Relaxed structures: NbVN2

In NbVN2, every Nb atom was replaced by Zr, Ta or W. Each began in the structure of NbVN2, and the atoms and the lattice relaxed within its symmetry.

ZrVN2 (P4/mmm), spin-polarized, not the ground state, unstable to distortion according to a learned potential, relaxed in PBE (VASP):
{"group": "P4/mmm", "cell": {"a": 3.124, "c": 4.422}, "sites": [["N", "1a", 0, 0, 0], ["N", "1d", 0.5, 0.5, 0.5], ["V", "1b", 0, 0, 0.5], ["Zr", "1c", 0.5, 0.5, 0]]}

TaVN2 (P4/mmm), spin-polarized, not the ground state, unstable to distortion according to a learned potential, relaxed in PBE (VASP):
{"group": "P4/mmm", "cell": {"a": 3.052, "c": 4.287}, "sites": [["N", "1a", 0, 0, 0], ["N", "1d", 0.5, 0.5, 0.5], ["Ta", "1c", 0.5, 0.5, 0], ["V", "1b", 0, 0, 0.5]]}

WVN2 (P4/mmm), held on the lattice of NbVN2, spin-polarized, relaxed in PBE (VASP):
{"group": "P4/mmm", "cell": {"a": 3.048, "c": 4.283}, "sites": [["N", "1a", 0, 0, 0], ["N", "1d", 0.5, 0.5, 0.5], ["V", "1b", 0, 0, 0.5], ["W", "1c", 0.5, 0.5, 0]]}
